Computed properties of GdNiSi (P4/nmm)

The starting structure is that of GdCoSi (P4/nmm), with Co replaced by Ni.

We optimised the atoms and lattice with plane-wave PBEsol in VASP, keeping the symmetry. For comparison we relaxed it with the machine-learned potential PET-OMat-S.

Computing times, on virtual CPUs of a shared server
Method | k-points | One run
PBEsol (VASP) | 9×9×6 | 3 min on 16 CPUs
PET-OMat-S | n/a | under 1 s on 1 CPU
One run is the wall time to compute the 6-atom cell from scratch, at fixed geometry with those k-points, plus any analysis of its bands, orbitals and charges, which differs between methods.

The density of states is a broadened average over interpolated bands, and can be 20% or more from the value at the Fermi level itself. PBEsol: Without U the 4f levels lie too near the Fermi level. Bulk GdNiSi was computed with parallel spins. At its relaxed geometry under PBEsol, one antiparallel start ends about 20 meV per magnetic atom higher, and no other order was tried.

The crystal is tetragonal (P4/nmm). Its primitive cell in extended XYZ format, in Å:
6
Lattice="4.0223 0 0 0 4.0223 0 0 0 6.4778" pbc="T T T"
Si 0 2.011 5.263
Si 2.011 0 1.214
Ni 0 0 0
Ni 2.011 2.011 0
Gd 0 2.011 2.088
Gd 2.011 0 4.39

Formation energy (eV/atom): PBEsol gives −0.821, PET-OMat-S gives −0.763
Spin moment per atom (μB): PBEsol gives 2.49
Volume per atom (Å³): PBEsol gives 17.47, PET-OMat-S gives 18.09
Bulk modulus (GPa): PET-OMat-S gives 87
Density of states at E_F (states/eV per atom): PBEsol gives 0.81

It has no band gap in PBEsol.

At 0 K, PET-OMat-S finds no imaginary vibration in a supercell of 48 atoms.